Tetragonal FeRhSi2 from first principles

FeRhSi2 was built from MnCoSi2 (P4/mmm) by replacing Mn by Fe, then replacing Co by Rh.

The geometry is from r2SCAN (our DFT code, 500 eV cutoff) under symmetry constraints. Values from the hybrid HSE06 (our DFT code), PBEsol (our DFT code) and the machine-learned potential MACE-MPA-0 follow a separate relaxation.

Computing times, on virtual CPUs of a shared AMD EPYC server
Method | k-points | One run
r2SCAN (our DFT code) | 10×10×14 | 67 s on 1 CPU
PBEsol (our DFT code) | 10×10×14 | 41 s on 1 CPU
r2SCAN+SOC (VASP) | 10×10×14 | not given
SCAN (VASP) | 10×10×14 | not given
mBEEF (VASP) | 10×10×14 | not given
HSE06 (our DFT code) | 8×8×11 | 44 s on 4 CPUs
RPA@PBEsol (VASP) | n/a | not given
MACE-MPA-0 | n/a | under 1 s on 1 CPU
PBEsol+DMFT (w2dynamics) | 22×16×16 | not given
One run is the wall time to compute the 4-atom cell from scratch, at fixed geometry with those k-points, plus any analysis of its bands, orbitals and charges, which differs between methods. The RPA's time for a cell covers about twenty starts of its program, on the primitive cell and several k-meshes, which count as one run. DMFT's k-points and times are for primitive cells, which can have fewer atoms, and one run covers its bands and all the iterations of its loop.

r2SCAN tends to overstate a metal's moments. The Fermi velocity is from interpolated bands, which at times puts it 10 to 20% too low. HSE06 tends to make a metal's bands too wide and its moments too large, so a GGA is often nearer to measurement. The density of states is a broadened average over interpolated bands, and can be 20% or more from the value at the Fermi level itself. The spins were started parallel, and another order may lie lower.

{"space_group": "P4/mmm (No. 123)", "abc_angstrom": [4.046, 4.046, 2.879], "angles": [90, 90, 90], "sites": [["Si", "2e", 0, 0.5, 0.5], ["Fe", "1a", 0, 0, 0], ["Rh", "1c", 0.5, 0.5, 0]]}

Property | r2SCAN | HSE06 | PBEsol | MACE-MPA-0
Formation energy (eV/atom) | −0.351 | −0.363 | −0.555 | −0.478
Spin moment per atom (μB) | 0.30 | 0.37 | 0.18 | n/a
Volume per atom (Å³) | 11.78 | 11.88 | 11.66 | 11.72
Bulk modulus (GPa) | n/a | 204 | 236 | 278
Density of states at E_F (states/eV per atom) | 0.39 | 0.26 | 0.61 | n/a
Shear modulus (GPa) | n/a | 40 | 44 | 71
Debye temperature from elasticity (K) | n/a | 343 | 358 | 452
Highest phonon at Γ (cm⁻¹) | 318 | 300 | 325 | 330
Mean Fermi velocity (10⁵ m/s) | 4.6 | n/a | 3.5 | n/a

It has no band gap in r2SCAN, and the states at the Fermi level are mainly Fe d, Si p and Rh d. It has none in HSE06 either. Dynamical mean-field theory (PBEsol+DMFT in w2dynamics; U = 6.6 eV and J = 0.82 eV on Fe d; U = 4.5 eV and J = 0.67 eV on Rh d) describes the paramagnet at 600 K. Such results depend on U and J. The paramagnet is a metal whose quasiparticles are damped, so its mass enhancement is rough. It has a mass enhancement of 2.0 and unscreened d moments of up to 0.8 μB.

At 0 K, r2SCAN finds no imaginary vibration at the zone centre. The RPA's numerical error is about 5 meV per atom in a crystal with a clear gap and 15 in one without (40 in a magnetic metal), or at times three times that, so it doesn't resolve smaller differences. Its formation energies count from magnetic elements whose own energies can be 0.1 to 0.2 eV per atom off. In RPA@PBEsol (VASP), at the r2SCAN geometry and so with some strain energy, this crystal's formation energy from the elements is −0.339 eV/atom.